Computed properties of PtZn5Co3 (Imm2)

This crystal was modelled from PtPd8 (I4/mmm) by replacing Pd by Zn, then replacing 37.5% of the Zn by Co in an ordered pattern.

How was it computed?
PBEsol: plane-wave DFT (VASP), gave the structure
PET-OMat-S: machine-learned potential, relaxed for itself
r2SCAN: meta-GGA DFT (VASP), at the PBEsol geometry

Computing times, on virtual CPUs of a shared Intel Xeon server
Method | k-points | One run
PBEsol (VASP) | 8×8×8 | not given
r2SCAN (VASP) | 8×8×8 | not given
PET-OMat-S | n/a | under 1 s on 1 CPU
PBEsol+DMFT (w2dynamics) | 10×10×10 | 16 min on 8 CPUs
One run is the wall time to compute the 9-atom cell from scratch, at fixed geometry with those k-points, plus any analysis of its bands, orbitals and charges, which differs between methods. DMFT's k-points and times are for primitive cells, which can have fewer atoms, and one run covers its bands and all the iterations of its loop.

The density of states is a broadened average over interpolated bands, and can be 20% or more from the value at the Fermi level itself. Bulk PtZn5Co3 was computed with parallel spins. At its relaxed geometry under PBEsol, one antiparallel start ends about 70 meV per magnetic atom higher, and no other order was tried.

Where are the atoms?
The crystal is orthorhombic (Imm2). Its primitive cell in extended XYZ format, in Å:
9
Lattice="3.897 -3.8642 1.847 -3.897 3.8642 1.847 -3.897 -3.8642 -1.847" pbc="T T T"
Zn -2.566 -2.574 0
Zn -2.566 -5.155 0
Zn -2.561 0 0
Zn -0.037 -2.585 0
Zn -0.037 -5.144 0
Co -1.327 -1.334 1.847
Co -5.224 -2.53 0
Co -5.173 0 0
Pt -7.789 0 0

What does the calculation predict?
Formation energy (eV/atom): PBEsol gives −0.073, PET-OMat-S gives −0.070
Spin moment per atom (μB): PBEsol gives 0.31, r2SCAN gives 0.46
Volume per atom (Å³): PBEsol gives 12.36, PET-OMat-S gives 13.00
Bulk modulus (GPa): PET-OMat-S gives 135
Density of states within 0.4 eV of E_F (states/eV per atom): PBEsol gives 0.85, r2SCAN gives 0.61

It has no band gap in PBEsol, and the states at the Fermi level are mainly Co d. Dynamical mean-field theory (PBEsol+DMFT in w2dynamics; U = 7.3 eV and J = 0.88 eV on Co d) describes the paramagnet at 600 K. Such results depend on U and J. The paramagnet is a Fermi liquid. It has a mass enhancement of 2.3 and no large unscreened d moment.

What is known of its stability?
At 0 K, PET-OMat-S finds no imaginary vibration in a supercell of 72 atoms.